Crystal record: Ir8Li3CuGe4 (I4/mmm)

This crystal was derived from Co2ZnGe (P4/mmm) by replacing 75% of the Zn by Li in an ordered pattern, then replacing Co by Ir, then replacing Zn by Cu.

r2SCAN: meta-GGA DFT (our DFT code), gave the structure
HSE06: hybrid DFT (our DFT code), relaxed for itself
PBEsol: plane-wave DFT (our DFT code), relaxed for itself

Computing times, on virtual CPUs of a shared AMD EPYC server
Method | k-points | One run
r2SCAN (our DFT code) | 6×6×6 | 78 s on 1 CPU
r2SCAN (VASP) | 6×6×6 | not given
PBEsol (our DFT code) | 6×6×6 | 51 s on 1 CPU
mBEEF (VASP) | 6×6×6 | not given
r2SCAN+SOC (our DFT code) | 6×6×6 | 91 s on 2 CPUs
HSE06 (our DFT code) | 6×6×6 | 72 s on 12 CPUs
One run is the wall time to compute the 16-atom cell from scratch, at fixed geometry with those k-points, plus any analysis of its bands, orbitals and charges, which differs between methods.

HSE06 tends to make a metal's bands too wide and its moments too large, so a GGA is often nearer to measurement. The density of states is a broadened average over interpolated bands, and can be 20% or more from the value at the Fermi level itself.

The crystal is tetragonal (I4/mmm). Its primitive cell in extended XYZ format, in Å:
16
Lattice="0 5.9883 0 -5.9883 0 0 2.9942 2.9942 5.8354" pbc="T T T"
Ir -0.016 5.972 1.474
Ir -2.978 5.972 1.474
Ir -0.016 3.01 1.474
Ir -2.978 3.01 1.474
Ir 0.016 6.004 4.361
Ir -3.01 6.004 4.361
Ir 0.016 2.978 4.361
Ir -3.01 2.978 4.361
Li -4.491 1.497 0
Li -1.497 1.497 0
Li -4.491 4.491 0
Cu -1.497 4.491 0
Ge -4.491 1.497 2.842
Ge -1.497 1.497 2.918
Ge 1.497 4.491 2.918
Ge -1.497 4.491 2.994

Property | r2SCAN | HSE06 | PBEsol
Formation energy (eV/atom) | −0.193 | −0.303 | −0.186
Volume per atom (Å³) | 13.08 | 12.95 | 12.95
Bulk modulus (GPa) | n/a | n/a | 206
Density of states within 0.4 eV of E_F (states/eV per atom) | 0.28 | 0.20 | 0.32
Shear modulus (GPa) | n/a | n/a | 92
Debye temperature from elasticity (K) | n/a | n/a | 348

It has no band gap in r2SCAN, and the states at the Fermi level are mainly Ir d. It has none in HSE06 either.

At 0 K, PBEsol finds no imaginary vibration at the zone centre.